Relaxed structures: PtPdGeSi

In PtPdGeSi, one Pt atom in 8 (site 2 of 2) was replaced by Fe, Ir or Au. All runs used one cell of 32 atoms, in which the atoms and the lattice relaxed.

Fe substituting for Pt (site 2 of 2) in PtPdGeSi (Pm), 1 in 8, relaxed in PBEsol:
32
Lattice="-5.6313 0 -6.0641 5.652 0 -6.0835 5.6416 -7.0604 -0.0097" pbc="T T T"
Pt 2.764 -5.295 -10.251
Pt 2.774 -1.808 -10.257
Si 6.636 -6.986 -9.683
Si 1.048 -3.531 -9.599
Ge 4.733 -5.295 -8.757
Ge -1.025 -1.763 -8.608
Ge 4.617 -1.767 -8.618
Pd 2.812 -6.998 -7.919
Pd 2.812 -3.593 -7.919
Pd 2.768 -0.004 -7.95
Pd 5.72 -7.055 -7.251
Pd 5.72 -3.536 -7.251
Pd 0.099 -3.535 -7.239
Si 7.433 -5.295 -6.574
Si 1.827 -1.766 -6.566
Si 1.698 -5.295 -6.469
Ge 9.58 -6.993 -5.584
Ge -1.703 -3.597 -5.565
Ge 3.858 -3.521 -5.595
Ge -1.783 -0.009 -5.585
Fe 0.026 -5.295 -4.898
Pt 5.676 -5.295 -4.932
Pt 0.058 -1.77 -4.929
Pt 5.7 -1.76 -4.939
Pt 2.709 -5.295 -4.192
Pt 2.764 -1.722 -4.183
Si 0.984 -3.605 -3.599
Si 6.679 -7.059 -3.535
Ge 4.59 -5.295 -2.546
Pd 2.757 -3.526 -1.876
Pd 5.731 -7.056 -1.175
Si 1.817 -1.764 -0.492

Ir substituting for Pt (site 2 of 2) in PtPdGeSi (Pm), 1 in 8, relaxed in PBEsol:
32
Lattice="-5.6604 0 -6.0699 5.6727 0 -6.0814 5.6665 -7.1129 -0.0058" pbc="T T T"
Pt 2.765 -5.335 -10.243
Pt 2.763 -1.792 -10.249
Si 6.692 -7.096 -9.651
Si 1.05 -3.562 -9.614
Ge 4.67 -5.335 -8.649
Ge -1.031 -1.777 -8.622
Ge 4.636 -1.78 -8.628
Pd 2.808 -7.096 -7.925
Pd 2.808 -3.573 -7.925
Pd 2.787 -0.004 -7.94
Pd 5.745 -3.556 -7.259
Pd 0.087 -3.546 -7.254
Pd 0.078 0 -7.253
Si 7.465 -5.335 -6.58
Si 1.813 -1.777 -6.566
Si 1.772 -5.335 -6.536
Ge 9.568 -7.089 -5.595
Ge -1.765 -3.58 -5.584
Ge 3.877 -3.552 -5.591
Ge -1.79 -0.004 -5.586
Ir 0.044 -5.335 -4.915
Pt 5.712 -5.335 -4.94
Pt 0.045 -1.762 -4.936
Pt 5.712 -1.794 -4.942
Pt 2.769 -5.335 -4.175
Pt 2.757 -1.765 -4.174
Si 1.02 -3.573 -3.569
Si 6.711 -7.107 -3.544
Ge 4.626 -5.335 -2.537
Pd 2.781 -3.553 -1.864
Pd 0.081 -0.01 -1.178
Si 1.807 -1.779 -0.49

Au substituting for Pt (site 2 of 2) in PtPdGeSi (Pm), 1 in 8, relaxed in PBEsol:
32
Lattice="-5.7275 0 -6.0895 5.7184 0 -6.081 5.723 -7.1148 0.0042" pbc="T T T"
Pt 2.775 -5.336 -10.277
Pt 2.772 -1.764 -10.25
Si 1.046 -3.551 -9.643
Si 1.066 -0.033 -9.593
Ge 4.634 -5.336 -8.599
Ge -1.052 -1.785 -8.636
Ge 4.671 -1.772 -8.632
Pd 2.812 -3.538 -7.951
Pd -2.91 -0.019 -7.955
Pd 8.543 -7.108 -7.929
Pd 0.079 -3.576 -7.278
Pd 5.804 -3.555 -7.253
Pd 0.081 -0.003 -7.257
Si 1.869 -5.336 -6.61
Si 7.537 -5.336 -6.554
Si 1.802 -1.786 -6.567
Ge 3.915 -7.11 -5.592
Ge 3.915 -3.562 -5.592
Ge -1.849 -3.514 -5.617
Ge 3.874 -0.044 -5.613
Au 0.007 -5.336 -4.969
Pt 5.764 -5.336 -4.929
Pt 0.041 -1.803 -4.937
Pt 5.764 -1.755 -4.933
Pt 2.741 -5.336 -4.184
Pt 2.777 -1.793 -4.165
Si 1.051 -0.006 -3.558
Si 1.07 -3.524 -3.508
Ge 4.662 -5.336 -2.567
Pd 2.825 -3.564 -1.848
Pd 5.806 -7.097 -1.188
Si 1.807 -1.772 -0.482
